Relaxed structures: W2MoCrN4

Films of W2MoCrN4 with (11-20) faces were cut to different thicknesses. Each has the bulk's composition, and bare surfaces. The in-plane lattice was held at the bulk's, and all atoms relaxed.

W2MoCrN4 (P-6m2), relaxed in r2SCAN+rVV10:
{"group": "P-6m2", "cell": {"a": 2.796, "c": 11.235}, "sites": [["Cr", "1b", 0, 0, 0.5], ["Mo", "1a", 0, 0, 0], ["N", "2h", "1/3", "2/3", 0.1245], ["N", "2i", "2/3", "1/3", 0.3877], ["W", "2g", 0, 0, 0.2582]]}

The (11-20) surface of W2MoCrN4 (P-6m2), 4.2 Å film, relaxed in r2SCAN:
24
Lattice="11.25 0 0 0 4.8533 0 0 0 15.7916" pbc="T T F"
N 1.506 0.831 6.513
N 9.744 0.831 6.513
N 4.21 3.979 6.562
N 7.04 3.979 6.562
Mo 0 2.242 6.683
W 2.869 2.427 6.654
W 8.381 2.427 6.654
Cr 5.625 2.695 6.872
W 2.868 0.049 7.896
W 8.382 0.049 7.896
N 4.303 1.55 7.896
N 6.947 1.55 7.896
N 1.499 3.296 7.896
N 9.751 3.296 7.896
Mo 0 4.835 7.896
Cr 5.625 4.79 7.896
Cr 5.625 2.695 8.92
Mo 0 2.242 9.108
W 2.869 2.427 9.137
W 8.381 2.427 9.137
N 4.21 3.979 9.23
N 7.04 3.979 9.23
N 1.506 0.831 9.278
N 9.744 0.831 9.278

The (11-20) surface of W2MoCrN4 (P-6m2), 4.2 Å film, relaxed in PBEsol:
24
Lattice="11.1766 0 0 0 4.8345 0 0 0 15.7916" pbc="T T F"
N 1.489 0.835 6.528
N 9.688 0.835 6.528
N 4.213 3.962 6.575
N 6.963 3.962 6.575
Mo 0 2.237 6.679
W 2.854 2.422 6.652
W 8.322 2.422 6.652
Cr 5.588 2.669 6.853
W 2.854 0.02 7.896
W 8.322 0.02 7.896
N 4.27 1.546 7.896
N 6.907 1.546 7.896
N 1.466 3.282 7.896
N 9.71 3.282 7.896
Mo 0 4.831 7.896
Cr 5.588 4.795 7.896
Cr 5.588 2.669 8.939
Mo 0 2.237 9.113
W 2.854 2.422 9.139
W 8.322 2.422 9.139
N 4.213 3.962 9.216
N 6.963 3.962 9.216
N 1.489 0.835 9.264
N 9.688 0.835 9.264

The (11-20) surface of W2MoCrN4 (P-6m2), 4.2 Å film, relaxed in r2SCAN+rVV10:
24
Lattice="11.2423 0 0 0 4.8418 0 0 0 15.7916" pbc="T T F"
N 1.504 0.827 6.514
N 9.739 0.827 6.514
N 4.212 3.972 6.563
N 7.03 3.972 6.563
Mo 0 2.238 6.681
W 2.867 2.422 6.655
W 8.375 2.422 6.655
Cr 5.621 2.685 6.868
W 2.866 0.045 7.896
W 8.376 0.045 7.896
N 4.3 1.547 7.896
N 6.942 1.547 7.896
N 1.493 3.288 7.896
N 9.75 3.288 7.896
Mo 0 4.824 7.896
Cr 5.621 4.785 7.896
Cr 5.621 2.685 8.924
Mo 0 2.238 9.111
W 2.867 2.422 9.137
W 8.375 2.422 9.137
N 4.212 3.972 9.229
N 7.03 3.972 9.229
N 1.504 0.827 9.277
N 9.739 0.827 9.277

The (11-20) surface of W2MoCrN4 (P-6m2), 5.6 Å film, relaxed in r2SCAN:
32
Lattice="11.25 0 0 0 4.8533 0 0 0 17.1874" pbc="T T F"
N 1.5 0.866 6.551
N 9.75 0.866 6.551
Mo 0 2.346 6.581
N 4.27 3.961 6.639
N 6.98 3.961 6.639
W 2.89 2.436 6.734
W 8.36 2.436 6.734
Cr 5.625 2.568 6.755
W 2.88 0.006 7.833
W 8.37 0.006 7.833
Mo 0 0.086 7.811
N 4.4 1.526 7.804
N 6.85 1.526 7.804
N 1.341 3.308 7.81
N 9.909 3.308 7.81
Cr 5.625 4.765 7.886
Cr 5.625 2.338 9.301
N 1.341 0.882 9.378
N 9.909 0.882 9.378
W 2.88 2.433 9.354
W 8.37 2.433 9.354
Mo 0 2.513 9.377
N 4.4 3.952 9.383
N 6.85 3.952 9.383
Cr 5.625 0.142 10.432
W 2.89 0.01 10.453
W 8.36 0.01 10.453
N 4.27 1.534 10.549
N 6.98 1.534 10.549
N 1.5 3.293 10.636
N 9.75 3.293 10.636
Mo 0 4.773 10.606

The (11-20) surface of W2MoCrN4 (P-6m2), 5.6 Å film, relaxed in PBEsol:
32
Lattice="11.1766 0 0 0 4.8345 0 0 0 17.1874" pbc="T T F"
N 1.477 0.871 6.551
N 9.699 0.871 6.551
Mo 0 2.34 6.596
N 4.251 3.944 6.642
N 6.926 3.944 6.642
W 2.871 2.421 6.724
W 8.305 2.421 6.724
Cr 5.588 2.558 6.779
W 2.859 0.006 7.835
W 8.317 0.006 7.835
Mo 0 0.077 7.812
N 4.358 1.529 7.83
N 6.819 1.529 7.83
N 1.344 3.286 7.828
N 9.832 3.286 7.828
Cr 5.588 4.751 7.883
Cr 5.588 2.334 9.305
N 1.344 0.869 9.359
N 9.832 0.869 9.359
W 2.859 2.424 9.353
W 8.317 2.424 9.353
Mo 0 2.495 9.375
N 4.358 3.946 9.357
N 6.819 3.946 9.357
Cr 5.588 0.141 10.408
W 2.871 0.004 10.463
W 8.305 0.004 10.463
N 4.251 1.527 10.545
N 6.926 1.527 10.545
N 1.477 3.288 10.636
N 9.699 3.288 10.636
Mo 0 4.757 10.591

The (11-20) surface of W2MoCrN4 (P-6m2), 5.6 Å film, relaxed in r2SCAN+rVV10:
32
Lattice="11.2423 0 0 0 4.8418 0 0 0 17.1874" pbc="T T F"
N 1.497 0.863 6.551
N 9.745 0.863 6.551
Mo 0 2.343 6.581
N 4.269 3.954 6.639
N 6.974 3.954 6.639
W 2.889 2.43 6.732
W 8.354 2.43 6.732
Cr 5.621 2.562 6.755
W 2.878 0.006 7.838
W 8.364 0.006 7.838
Mo 0 0.083 7.811
N 4.396 1.526 7.81
N 6.846 1.526 7.81
N 1.342 3.297 7.815
N 9.9 3.297 7.815
Cr 5.621 4.756 7.886
Cr 5.621 2.335 9.301
W 2.878 2.427 9.35
W 8.364 2.427 9.35
N 1.342 0.876 9.372
N 9.9 0.876 9.372
Mo 0 2.504 9.376
N 4.396 3.947 9.377
N 6.846 3.947 9.377
Cr 5.621 0.141 10.432
W 2.889 0.009 10.456
W 8.354 0.009 10.456
N 4.269 1.533 10.549
N 6.974 1.533 10.549
N 1.497 3.283 10.636
N 9.745 3.283 10.636
Mo 0 4.763 10.606

The (11-20) surface of W2MoCrN4 (P-6m2), 7.0 Å film, relaxed in r2SCAN:
40
Lattice="11.25 0 0 0 4.8533 0 0 0 18.5831" pbc="T T F"
N 1.474 0.864 6.495
N 9.776 0.864 6.495
Mo 0 2.326 6.556
W 2.901 2.366 6.647
W 8.349 2.366 6.647
N 4.265 3.962 6.62
N 6.985 3.962 6.62
Cr 5.625 2.618 6.747
Mo 0 0.021 7.79
W 2.887 0.054 7.796
W 8.363 0.054 7.796
N 1.405 3.272 7.83
N 9.845 3.272 7.83
N 4.396 1.603 7.895
N 6.854 1.603 7.895
Cr 5.625 4.808 7.913
N 1.383 0.815 9.292
N 9.867 0.815 9.292
W 2.901 2.381 9.292
Cr 5.625 2.384 9.292
W 8.349 2.381 9.292
Mo 0 2.485 9.292
N 4.343 4.03 9.292
N 6.907 4.03 9.292
N 4.396 1.603 10.688
N 6.854 1.603 10.688
Cr 5.625 4.808 10.67
Mo 0 0.021 10.793
W 2.887 0.054 10.787
W 8.363 0.054 10.787
N 1.405 3.272 10.753
N 9.845 3.272 10.753
Cr 5.625 2.618 11.836
W 2.901 2.366 11.936
W 8.349 2.366 11.936
Mo 0 2.326 12.027
N 4.265 3.962 11.963
N 6.985 3.962 11.963
N 1.474 0.864 12.088
N 9.776 0.864 12.088

The (11-20) surface of W2MoCrN4 (P-6m2), 7.0 Å film, relaxed in PBEsol:
40
Lattice="11.1766 0 0 0 4.8345 0 0 0 18.5831" pbc="T T F"
N 1.459 0.866 6.514
N 9.718 0.866 6.514
Mo 0 2.32 6.564
N 4.254 3.942 6.63
N 6.922 3.942 6.63
W 2.874 2.379 6.653
W 8.303 2.379 6.653
Cr 5.588 2.598 6.768
Mo 0 0.03 7.8
W 2.868 0.031 7.816
W 8.308 0.031 7.816
N 1.384 3.255 7.843
N 9.792 3.255 7.843
N 4.348 1.59 7.904
N 6.828 1.59 7.904
Cr 5.588 4.793 7.913
N 1.374 0.812 9.292
N 9.802 0.812 9.292
W 2.867 2.402 9.292
Cr 5.588 2.363 9.292
W 8.309 2.402 9.292
Mo 0 2.468 9.292
N 4.316 4.015 9.292
N 6.861 4.015 9.292
N 4.348 1.59 10.679
N 6.828 1.59 10.679
N 1.384 3.255 10.74
N 9.792 3.255 10.74
Cr 5.588 4.793 10.67
Mo 0 0.03 10.783
W 2.868 0.031 10.767
W 8.308 0.031 10.767
Cr 5.588 2.598 11.815
W 2.874 2.379 11.93
W 8.303 2.379 11.93
Mo 0 2.32 12.02
N 4.254 3.942 11.953
N 6.922 3.942 11.953
N 1.459 0.866 12.069
N 9.718 0.866 12.069

The (11-20) surface of W2MoCrN4 (P-6m2), 7.0 Å film, relaxed in r2SCAN+rVV10:
40
Lattice="11.2423 0 0 0 4.8418 0 0 0 18.5831" pbc="T T F"
N 1.472 0.86 6.499
N 9.771 0.86 6.499
Mo 0 2.324 6.556
W 2.898 2.364 6.65
W 8.345 2.364 6.65
N 4.265 3.955 6.622
N 6.977 3.955 6.622
Cr 5.621 2.608 6.749
Mo 0 0.023 7.793
W 2.885 0.049 7.805
W 8.357 0.049 7.805
N 1.402 3.263 7.836
N 9.84 3.263 7.836
N 4.391 1.599 7.898
N 6.851 1.599 7.898
Cr 5.621 4.799 7.914
N 1.381 0.813 9.292
N 9.861 0.813 9.292
W 2.897 2.382 9.292
Cr 5.621 2.378 9.292
W 8.346 2.382 9.292
Mo 0 2.478 9.292
N 4.342 4.021 9.292
N 6.9 4.021 9.292
N 4.391 1.599 10.685
N 6.851 1.599 10.685
N 1.402 3.263 10.747
N 9.84 3.263 10.747
Cr 5.621 4.799 10.669
Mo 0 0.023 10.79
W 2.885 0.049 10.778
W 8.357 0.049 10.778
Cr 5.621 2.608 11.834
W 2.898 2.364 11.933
W 8.345 2.364 11.933
Mo 0 2.324 12.027
N 4.265 3.955 11.961
N 6.977 3.955 11.961
N 1.472 0.86 12.084
N 9.771 0.86 12.084
